Relaxed structures: BaZnO2

In BaZnO2, every Ba atom was replaced by Ca or Sr. Each began in the structure of BaZnO2, and the atoms and the lattice relaxed within its symmetry.

BaZnO2 (Cmcm), relaxed in PBEsol (Quantum ESPRESSO):
{"group": "Cmcm", "cell": {"a": 3.463, "b": 11.923, "c": 5.917}, "sites": [["Ba", "4c", 0, 0.3734, 0.75], ["O", "4a", 0, 0, 0], ["O", "4c", 0, 0.3069, 0.25], ["Zn", "4c", 0, 0.1087, 0.75]]}

BaZnO2 (Cmcm), relaxed in vdW-DF3-opt1 (Quantum ESPRESSO):
{"group": "Cmcm", "cell": {"a": 3.475, "b": 11.962, "c": 5.918}, "sites": [["Ba", "4c", 0, 0.3734, 0.75], ["O", "4a", 0, 0, 0], ["O", "4c", 0, 0.3068, 0.25], ["Zn", "4c", 0, 0.1089, 0.75]]}

BaZnO2 (Cmcm), relaxed in optB88-vdW (SIESTA):
{"group": "Cmcm", "cell": {"a": 3.513, "b": 12.094, "c": 5.974}, "sites": [["Ba", "4c", 0, 0.3742, 0.75], ["O", "4a", 0, 0, 0], ["O", "4c", 0, 0.3058, 0.25], ["Zn", "4c", 0, 0.1089, 0.75]]}

CaZnO2 (Cmcm), relaxed in r2SCAN (VASP):
{"group": "Cmcm", "cell": {"a": 3.199, "b": 10.947, "c": 5.683}, "sites": [["Ca", "4c", 0, 0.3888, 0.75], ["O", "4a", 0, 0, 0], ["O", "4c", 0, 0.2715, 0.25], ["Zn", "4c", 0, 0.1272, 0.75]]}

CaZnO2 (Cmcm), relaxed in vdW-DF3-opt1 (Quantum ESPRESSO):
{"group": "Cmcm", "cell": {"a": 3.179, "b": 10.9, "c": 5.646}, "sites": [["Ca", "4c", 0, 0.3909, 0.75], ["O", "4a", 0, 0, 0], ["O", "4c", 0, 0.2682, 0.25], ["Zn", "4c", 0, 0.1295, 0.75]]}

CaZnO2 (Cmcm), relaxed in optB88-vdW (SIESTA):
{"group": "Cmcm", "cell": {"a": 3.209, "b": 11.052, "c": 5.703}, "sites": [["Ca", "4c", 0, 0.3909, 0.75], ["O", "4a", 0, 0, 0], ["O", "4c", 0, 0.2682, 0.25], ["Zn", "4c", 0, 0.1294, 0.75]]}

SrZnO2 (Cmcm), relaxed in HSE06 (VASP):
{"group": "Cmcm", "cell": {"a": 3.35, "b": 11.424, "c": 5.828}, "sites": [["O", "4a", 0, 0, 0], ["O", "4c", 0, 0.2899, 0.25], ["Sr", "4c", 0, 0.3806, 0.75], ["Zn", "4c", 0, 0.1175, 0.75]]}

SrZnO2 (Cmcm), relaxed in r2SCAN (VASP):
{"group": "Cmcm", "cell": {"a": 3.353, "b": 11.419, "c": 5.795}, "sites": [["O", "4a", 0, 0, 0], ["O", "4c", 0, 0.2909, 0.25], ["Sr", "4c", 0, 0.3801, 0.75], ["Zn", "4c", 0, 0.1173, 0.75]]}

SrZnO2 (Cmcm), relaxed in vdW-DF3-opt1 (Quantum ESPRESSO):
{"group": "Cmcm", "cell": {"a": 3.336, "b": 11.36, "c": 5.751}, "sites": [["O", "4a", 0, 0, 0], ["O", "4c", 0, 0.2881, 0.25], ["Sr", "4c", 0, 0.3814, 0.75], ["Zn", "4c", 0, 0.1193, 0.75]]}

SrZnO2 (Cmcm), relaxed in optB88-vdW (SIESTA):
{"group": "Cmcm", "cell": {"a": 3.371, "b": 11.522, "c": 5.819}, "sites": [["O", "4a", 0, 0, 0], ["O", "4c", 0, 0.2886, 0.25], ["Sr", "4c", 0, 0.3816, 0.75], ["Zn", "4c", 0, 0.1187, 0.75]]}

SrZnO2 (Cmcm), held on the lattice of BaZnO2, relaxed in PBEsol (Quantum ESPRESSO):
{"group": "Cmcm", "cell": {"a": 3.463, "b": 11.924, "c": 5.917}, "sites": [["O", "4a", 0, 0, 0], ["O", "4c", 0, 0.296, 0.25], ["Sr", "4c", 0, 0.3796, 0.75], ["Zn", "4c", 0, 0.1147, 0.75]]}

SrZnO2 (Cmcm), held on the lattice of BaZnO2, relaxed in vdW-DF3-opt1 (Quantum ESPRESSO):
{"group": "Cmcm", "cell": {"a": 3.475, "b": 11.963, "c": 5.918}, "sites": [["O", "4a", 0, 0, 0], ["O", "4c", 0, 0.2955, 0.25], ["Sr", "4c", 0, 0.3799, 0.75], ["Zn", "4c", 0, 0.1151, 0.75]]}

SrZnO2 (Cmcm), held on the lattice of BaZnO2, relaxed in optB88-vdW (SIESTA):
{"group": "Cmcm", "cell": {"a": 3.513, "b": 12.094, "c": 5.974}, "sites": [["O", "4a", 0, 0, 0], ["O", "4c", 0, 0.2951, 0.25], ["Sr", "4c", 0, 0.381, 0.75], ["Zn", "4c", 0, 0.1156, 0.75]]}
